Relaxed structures: Ba3Sc2NbO9

One point defect at a time was put into Ba3Sc2NbO9: Sc vacancy; Ba vacancy (site 1 of 2). The perfect cell has 30 atoms. Its lattice was held, and the atoms relaxed.

Ba3Sc2NbO9 (P-3m1), relaxed in r2SCAN (our DFT code):
{"group": "P-3m1", "cell": {"a": 5.851, "c": 7.19}, "sites": [["Ba", "1a", 0, 0, 0], ["Ba", "2d", "1/3", "2/3", 0.6716], ["Nb", "1b", 0, 0, 0.5], ["O", "3e", 0, 0.5, 0], ["O", "6i", 0.1613, 0.3225, 0.3407], ["Sc", "2d", "1/3", "2/3", 0.1651]]}

Ba3Sc2NbO9 (P-3m1), relaxed in r2SCAN+SOC (our DFT code):
{"group": "P-3m1", "cell": {"a": 5.851, "c": 7.19}, "sites": [["Ba", "1a", 0, 0, 0], ["Ba", "2d", "1/3", "2/3", 0.6716], ["Nb", "1b", 0, 0, 0.5], ["O", "3e", 0, 0.5, 0], ["O", "6i", 0.1613, 0.3225, 0.3407], ["Sc", "2d", "1/3", "2/3", 0.1652]]}

A neutral Sc vacancy in Ba3Sc2NbO9 (P-3m1), 30-atom cell, relaxed in r2SCAN (our DFT code):
29
Lattice="5.8513 0 0 -2.9256 5.0673 0 0 0 14.3802" pbc="T T T"
Ba 0 0 0.015
Sc 2.926 1.689 1.187
O 1.423 0.822 2.34
O 4.428 0.822 2.34
O 2.926 3.424 2.34
Ba 0 3.378 2.526
Nb 0 0 3.572
O 0 1.585 4.627
O -1.553 4.275 4.627
O 1.553 4.275 4.627
Ba 2.926 1.689 4.969
Ba 0 0 7.036
O 2.926 0.128 7.25
O 1.574 2.469 7.25
O 4.277 2.469 7.25
Sc 2.926 1.689 8.586
Ba 0 3.378 9.42
O 1.413 0.816 9.703
O 4.439 0.816 9.703
O 2.926 3.436 9.703
Nb 0 0 10.832
O 0 1.633 11.959
O -1.511 4.251 11.959
O 1.511 4.251 11.959
Ba 2.926 1.689 12.063
Sc 0 3.378 13.191
O 2.926 0.006 14.349
O 1.468 2.531 14.349
O 4.383 2.531 14.349

A neutral Sc vacancy in Ba3Sc2NbO9 (P-3m1), 30-atom cell, relaxed in PBEsol (VASP):
29
Lattice="5.8157 0 0 -2.9078 5.0365 0 0 0 14.2986" pbc="T T T"
Ba 0 0 0.024
Sc 2.908 1.679 1.186
O 1.411 0.815 2.339
O 4.405 0.815 2.339
O 2.908 3.407 2.339
Ba 0 3.358 2.536
Nb 0 0 3.562
O 0 1.586 4.623
O -1.534 4.244 4.623
O 1.534 4.244 4.623
Ba 2.908 1.679 4.96
Ba 0 0 6.992
O 2.908 0.1 7.198
O 1.541 2.468 7.198
O 4.275 2.468 7.198
Sc 2.908 1.679 8.504
Ba 0 3.358 9.333
O 1.407 0.812 9.634
O 4.408 0.812 9.634
O 2.908 3.412 9.634
Nb 0 0 10.765
O 0 1.624 11.887
O -1.501 4.224 11.887
O 1.501 4.224 11.887
Ba 2.908 1.679 11.988
Sc 0 3.358 13.114
O 2.908 0.009 14.268
O 1.462 2.514 14.268
O 4.354 2.514 14.268

A neutral Sc vacancy in Ba3Sc2NbO9 (P-3m1), 30-atom cell, relaxed in r2SCAN+SOC (our DFT code):
29
Lattice="5.851 0 0 -2.9255 5.0671 0 0 0 14.3797" pbc="T T T"
Ba 0 0 0.015
Sc 2.926 1.689 1.187
O 1.423 0.821 2.341
O 4.428 0.821 2.341
O 2.926 3.424 2.341
Ba 0 3.378 2.526
Nb 0 0 3.572
O 0 1.585 4.627
O -1.553 4.275 4.627
O 1.553 4.275 4.627
Ba 2.926 1.689 4.969
Ba 0 0 7.036
O 2.926 0.128 7.25
O 1.574 2.47 7.25
O 4.277 2.47 7.25
Sc 2.926 1.689 8.585
Ba 0 3.378 9.418
O 1.413 0.816 9.702
O 4.438 0.816 9.702
O 2.925 3.436 9.702
Nb 0 0 10.832
O 0 1.633 11.958
O -1.511 4.251 11.958
O 1.511 4.251 11.958
Ba 2.926 1.689 12.063
Sc 0 3.378 13.19
O 2.926 0.006 14.349
O 1.468 2.531 14.349
O 4.383 2.531 14.349

A neutral Ba vacancy (site 1 of 2) in Ba3Sc2NbO9 (P-3m1), 30-atom cell, relaxed in r2SCAN (our DFT code):
{"group": "P-3m1", "cell": {"a": 5.851, "c": 14.38}, "sites": [["Ba", "1b", 0, 0, 0.5], ["Ba", "2d", "1/3", "2/3", 0.1569], ["Ba", "2d", "1/3", "2/3", 0.6641], ["Nb", "2c", 0, 0, 0.2421], ["O", "3e", 0, 0.5, 0], ["O", "3f", 0, 0.5, 0.5], ["O", "6i", 0.1604, 0.3209, 0.331], ["O", "6i", 0.1655, 0.331, 0.8248], ["Sc", "2d", "1/3", "2/3", 0.4149], ["Sc", "2d", "1/3", "2/3", 0.919]]}

A neutral Ba vacancy (site 1 of 2) in Ba3Sc2NbO9 (P-3m1), 30-atom cell, relaxed in PBEsol (VASP):
{"group": "P-3m1", "cell": {"a": 5.816, "c": 14.299}, "sites": [["Ba", "1b", 0, 0, 0.5], ["Ba", "2d", "1/3", "2/3", 0.1565], ["Ba", "2d", "1/3", "2/3", 0.6641], ["Nb", "2c", 0, 0, 0.243], ["O", "3e", 0, 0.5, 0], ["O", "3f", 0, 0.5, 0.5], ["O", "6i", 0.1603, 0.3205, 0.3315], ["O", "6i", 0.1661, 0.3323, 0.8244], ["Sc", "2d", "1/3", "2/3", 0.4147], ["Sc", "2d", "1/3", "2/3", 0.9185]]}

A neutral Ba vacancy (site 1 of 2) in Ba3Sc2NbO9 (P-3m1), 30-atom cell, relaxed in r2SCAN+SOC (our DFT code):
{"group": "P-3m1", "cell": {"a": 5.851, "c": 14.38}, "sites": [["Ba", "1b", 0, 0, 0.5], ["Ba", "2d", "1/3", "2/3", 0.1569], ["Ba", "2d", "1/3", "2/3", 0.6641], ["Nb", "2c", 0, 0, 0.2421], ["O", "3e", 0, 0.5, 0], ["O", "3f", 0, 0.5, 0.5], ["O", "6i", 0.1604, 0.3209, 0.3311], ["O", "6i", 0.1655, 0.331, 0.8248], ["Sc", "2d", "1/3", "2/3", 0.4149], ["Sc", "2d", "1/3", "2/3", 0.919]]}
